Relaxed structures: Ba2AgAuAs2

In Ba2AgAuAs2, every As atom was replaced by P or Sb. Each began in the structure of Ba2AgAuAs2, and the atoms and the lattice relaxed within its symmetry.

Ba2AgAuP2 (P-6m2), relaxed in r2SCAN:
{"group": "P-6m2", "cell": {"a": 4.464, "c": 9.032}, "sites": [["Ag", "1a", 0, 0, 0], ["Au", "1d", "1/3", "2/3", 0.5], ["Ba", "2i", "2/3", "1/3", 0.2501], ["P", "1b", 0, 0, 0.5], ["P", "1c", "1/3", "2/3", 0]]}

Ba2AgAuP2 (P-6m2), relaxed in PBEsol:
{"group": "P-6m2", "cell": {"a": 4.396, "c": 8.932}, "sites": [["Ag", "1a", 0, 0, 0], ["Au", "1d", "1/3", "2/3", 0.5], ["Ba", "2i", "2/3", "1/3", 0.2499], ["P", "1b", 0, 0, 0.5], ["P", "1c", "1/3", "2/3", 0]]}

Ba2AgAuP2 (P-6m2), held on the lattice of Ba2AgAuAs2, relaxed in r2SCAN:
{"group": "P-6m2", "cell": {"a": 4.598, "c": 9.072}, "sites": [["Ag", "1a", 0, 0, 0], ["Au", "1d", "1/3", "2/3", 0.5], ["Ba", "2i", "2/3", "1/3", 0.2505], ["P", "1b", 0, 0, 0.5], ["P", "1c", "1/3", "2/3", 0]]}

Ba2AgAuP2 (P-6m2), held on the lattice of Ba2AgAuAs2, relaxed in PBEsol:
{"group": "P-6m2", "cell": {"a": 4.54, "c": 8.939}, "sites": [["Ag", "1a", 0, 0, 0], ["Au", "1d", "1/3", "2/3", 0.5], ["Ba", "2i", "2/3", "1/3", 0.2505], ["P", "1b", 0, 0, 0.5], ["P", "1c", "1/3", "2/3", 0]]}
